Relaxed structures: InGa2AlAs4

One point defect at a time was put into InGa2AlAs4: Ga-on-Al antisite; As vacancy (next to 3 Ga and 1 In). The perfect cell has 32 atoms. Its lattice was held, and the atoms relaxed.

InGa2AlAs4 (Pm), relaxed in PBE (GPAW):
{"group": "Pm", "cell": {"a": 7.174, "b": 4.145, "c": 7.179, "beta": 109.41}, "sites": [["Al", "1a", 0.4995, 0, 0.5002], ["As", "1a", 0.3756, 0, 0.1266], ["As", "1a", 0.8638, 0, 0.6339], ["As", "1b", 0.3898, 0.5, 0.628], ["As", "1b", 0.8707, 0.5, 0.112], ["Ga", "1a", 0.0001, 0, 0.9999], ["Ga", "1b", 0.4997, 0.5, 0.9993], ["In", "1b", 0.0009, 0.5, 0.5]]}

A neutral Ga-on-Al antisite in InGa2AlAs4 (Pm), 32-atom cell, relaxed in PBE (GPAW):
32
Lattice="4.7947 6.7665 0 2.3845 -6.7658 8.2907 2.3845 -6.7658 -8.2907" pbc="T T T"
As 3.498 -7.643 -6.219
As 5.972 -4.136 -6.209
Ga 2.385 -6.764 -4.148
As 2.397 -4.225 -4.147
Al 4.782 -3.386 -4.146
As 4.878 -0.923 -4.147
As 3.496 -7.64 -2.074
In 5.967 -6.756 -2.077
As 5.963 -4.126 -2.074
Ga 8.366 -3.383 -2.075
In 3.587 0.003 -2.073
Ga 5.985 3.38 -2.073
As 4.77 -10.992 0
As 7.258 -7.67 0
Ga 2.385 -6.764 0
As 2.398 -4.225 0
Al 4.783 -3.387 0
As 4.879 -0.924 0
Ga 0.002 0.001 0
Ga 2.397 3.382 0
As 3.496 -7.64 2.074
In 5.967 -6.756 2.077
As 5.963 -4.126 2.074
Ga 8.366 -3.383 2.075
In 3.587 0.003 2.073
Ga 5.985 3.38 2.073
Ga 2.385 -6.764 4.148
As 2.397 -4.225 4.147
Al 4.782 -3.386 4.146
As 4.878 -0.923 4.147
As 3.498 -7.643 6.219
As 5.972 -4.136 6.209

A neutral As vacancy (next to 3 Ga and 1 In) in InGa2AlAs4 (Pm), 32-atom cell, spin-polarized, relaxed in PBE (GPAW):
31
Lattice="4.7947 6.7665 0 2.3845 -6.7658 8.2907 2.3845 -6.7658 -8.2907" pbc="T T T"
As 3.531 -7.607 -6.218
As 5.987 -4.117 -6.218
As 4.649 -0.864 -4.323
Al 4.781 -3.33 -4.175
Ga 7.045 -0.054 -4.197
As 2.389 -4.253 -4.101
As 3.543 -7.614 -2.15
In 6.082 -6.787 -2.13
As 5.953 -4.127 -2.107
Ga 8.335 -3.353 -2.107
As 1.159 -0.848 -1.995
In 3.698 -0.021 -2.015
Ga 5.951 3.413 -2.038
As 4.774 -11.018 -0.045
Al 7.165 -10.096 0.03
As 2.466 -4.139 0.005
Al 4.855 -3.302 -0.008
Ga 9.43 -6.819 0.051
Ga 2.716 -6.69 0.063
As 5.133 -0.849 0.052
As 7.033 -7.63 0.178
In 5.03 -6.911 2.073
As 5.863 -4.259 2.073
Ga 8.309 -3.944 2.073
Ga 1.215 -3.344 2.073
In 3.672 0.009 2.073
Ga 2.716 -6.69 4.083
As 2.466 -4.139 4.14
As 5.133 -0.849 4.093
Al 4.855 -3.302 4.154
As 5.953 -4.127 6.253
